Relaxed structures: FeCo2Ga

A uniaxial stress strained FeCo2Ga along [111]. Positive strain is tensile. The atoms and the rest of the lattice relaxed, so that the only stress is the imposed one.

FeCo2Ga (Fm-3m), spin-polarized, relaxed in SCAN+rVV10 (VASP):
{"group": "Fm-3m", "cell": {"a": 5.63}, "sites": [["Co", "8c", 0.25, 0.25, 0.25], ["Fe", "4a", 0, 0, 0], ["Ga", "4b", 0, 0, 0.5]]}

FeCo2Ga (Fm-3m), -1.5% uniaxial strain along [111], spin-polarized, relaxed in r2SCAN (our DFT code):
{"group": "R-3m", "cell": {"a": 4.022, "c": 9.675}, "sites": [["Co", "6c", 0, 0, 0.2499], ["Fe", "3a", 0, 0, 0], ["Ga", "3b", 0, 0, 0.5]]}

FeCo2Ga (Fm-3m), -1.5% uniaxial strain along [111], spin-polarized, relaxed in PBEsol (our DFT code):
{"group": "R-3m", "cell": {"a": 3.999, "c": 9.616}, "sites": [["Co", "6c", 0, 0, 0.2498], ["Fe", "3a", 0, 0, 0], ["Ga", "3b", 0, 0, 0.5]]}

FeCo2Ga (Fm-3m), -1.5% uniaxial strain along [111], spin-polarized, relaxed in SCAN+rVV10 (VASP):
{"group": "R-3m", "cell": {"a": 3.994, "c": 9.605}, "sites": [["Co", "6c", 0, 0, 0.2498], ["Fe", "3a", 0, 0, 0], ["Ga", "3b", 0, 0, 0.5]]}

FeCo2Ga (Fm-3m), -1.5% uniaxial strain along [111], spin-polarized, relaxed in HSE06 (our DFT code):
{"group": "R-3m", "cell": {"a": 4.083, "c": 9.905}, "sites": [["Co", "6c", 0, 0, 0.2504], ["Fe", "3a", 0, 0, 0], ["Ga", "3b", 0, 0, 0.5]]}

FeCo2Ga (Fm-3m), -0.75% uniaxial strain along [111], spin-polarized, relaxed in r2SCAN (our DFT code):
{"group": "R-3m", "cell": {"a": 4.016, "c": 9.749}, "sites": [["Co", "6c", 0, 0, 0.2499], ["Fe", "3a", 0, 0, 0], ["Ga", "3b", 0, 0, 0.5]]}

FeCo2Ga (Fm-3m), -0.75% uniaxial strain along [111], spin-polarized, relaxed in PBEsol (our DFT code):
{"group": "R-3m", "cell": {"a": 3.992, "c": 9.689}, "sites": [["Co", "6c", 0, 0, 0.2499], ["Fe", "3a", 0, 0, 0], ["Ga", "3b", 0, 0, 0.5]]}

FeCo2Ga (Fm-3m), -0.75% uniaxial strain along [111], spin-polarized, relaxed in SCAN+rVV10 (VASP):
{"group": "R-3m", "cell": {"a": 3.987, "c": 9.678}, "sites": [["Co", "6c", 0, 0, 0.2499], ["Fe", "3a", 0, 0, 0], ["Ga", "3b", 0, 0, 0.5]]}

FeCo2Ga (Fm-3m), -0.75% uniaxial strain along [111], spin-polarized, relaxed in HSE06 (our DFT code):
{"group": "R-3m", "cell": {"a": 4.109, "c": 9.981}, "sites": [["Co", "6c", 0, 0, 0.2502], ["Fe", "3a", 0, 0, 0], ["Ga", "3b", 0, 0, 0.5]]}

FeCo2Ga (Fm-3m), +0.75% uniaxial strain along [111], spin-polarized, relaxed in r2SCAN (our DFT code):
{"group": "R-3m", "cell": {"a": 4.004, "c": 9.896}, "sites": [["Co", "6c", 0, 0, 0.2501], ["Fe", "3a", 0, 0, 0], ["Ga", "3b", 0, 0, 0.5]]}

FeCo2Ga (Fm-3m), +0.75% uniaxial strain along [111], spin-polarized, relaxed in PBEsol (our DFT code):
{"group": "R-3m", "cell": {"a": 3.979, "c": 9.836}, "sites": [["Co", "6c", 0, 0, 0.2501], ["Fe", "3a", 0, 0, 0], ["Ga", "3b", 0, 0, 0.5]]}

FeCo2Ga (Fm-3m), +0.75% uniaxial strain along [111], spin-polarized, relaxed in SCAN+rVV10 (VASP):
{"group": "R-3m", "cell": {"a": 3.975, "c": 9.824}, "sites": [["Co", "6c", 0, 0, 0.2501], ["Fe", "3a", 0, 0, 0], ["Ga", "3b", 0, 0, 0.5]]}

FeCo2Ga (Fm-3m), +0.75% uniaxial strain along [111], spin-polarized, relaxed in HSE06 (our DFT code):
{"group": "R-3m", "cell": {"a": 4.1, "c": 10.132}, "sites": [["Co", "6c", 0, 0, 0.2499], ["Fe", "3a", 0, 0, 0], ["Ga", "3b", 0, 0, 0.5]]}

FeCo2Ga (Fm-3m), +1.5% uniaxial strain along [111], spin-polarized, relaxed in r2SCAN (our DFT code):
{"group": "R-3m", "cell": {"a": 3.998, "c": 9.97}, "sites": [["Co", "6c", 0, 0, 0.2502], ["Fe", "3a", 0, 0, 0], ["Ga", "3b", 0, 0, 0.5]]}

FeCo2Ga (Fm-3m), +1.5% uniaxial strain along [111], spin-polarized, relaxed in PBEsol (our DFT code):
{"group": "R-3m", "cell": {"a": 3.972, "c": 9.909}, "sites": [["Co", "6c", 0, 0, 0.2503], ["Fe", "3a", 0, 0, 0], ["Ga", "3b", 0, 0, 0.5]]}

FeCo2Ga (Fm-3m), +1.5% uniaxial strain along [111], spin-polarized, relaxed in SCAN+rVV10 (VASP):
{"group": "R-3m", "cell": {"a": 3.968, "c": 9.897}, "sites": [["Co", "6c", 0, 0, 0.2502], ["Fe", "3a", 0, 0, 0], ["Ga", "3b", 0, 0, 0.5]]}

FeCo2Ga (Fm-3m), +1.5% uniaxial strain along [111], spin-polarized, relaxed in HSE06 (our DFT code):
{"group": "R-3m", "cell": {"a": 4.095, "c": 10.207}, "sites": [["Co", "6c", 0, 0, 0.2497], ["Fe", "3a", 0, 0, 0], ["Ga", "3b", 0, 0, 0.5]]}

FeCo2Ga (Fm-3m), +1.5% uniaxial strain along [111], other dimensions held, spin-polarized, relaxed in r2SCAN (our DFT code):
{"group": "R-3m", "cell": {"a": 4.01, "c": 9.97}, "sites": [["Co", "6c", 0, 0, 0.2501], ["Fe", "3a", 0, 0, 0], ["Ga", "3b", 0, 0, 0.5]]}

FeCo2Ga (Fm-3m), +1.5% uniaxial strain along [111], other dimensions held, spin-polarized, relaxed in PBEsol (our DFT code):
{"group": "R-3m", "cell": {"a": 3.986, "c": 9.909}, "sites": [["Co", "6c", 0, 0, 0.2502], ["Fe", "3a", 0, 0, 0], ["Ga", "3b", 0, 0, 0.5]]}

FeCo2Ga (Fm-3m), +1.5% uniaxial strain along [111], other dimensions held, spin-polarized, relaxed in SCAN+rVV10 (VASP):
{"group": "R-3m", "cell": {"a": 3.981, "c": 9.897}, "sites": [["Co", "6c", 0, 0, 0.2502], ["Fe", "3a", 0, 0, 0], ["Ga", "3b", 0, 0, 0.5]]}

FeCo2Ga (Fm-3m), +1.5% uniaxial strain along [111], other dimensions held, spin-polarized, relaxed in HSE06 (our DFT code):
{"group": "R-3m", "cell": {"a": 4.105, "c": 10.207}, "sites": [["Co", "6c", 0, 0, 0.2498], ["Fe", "3a", 0, 0, 0], ["Ga", "3b", 0, 0, 0.5]]}
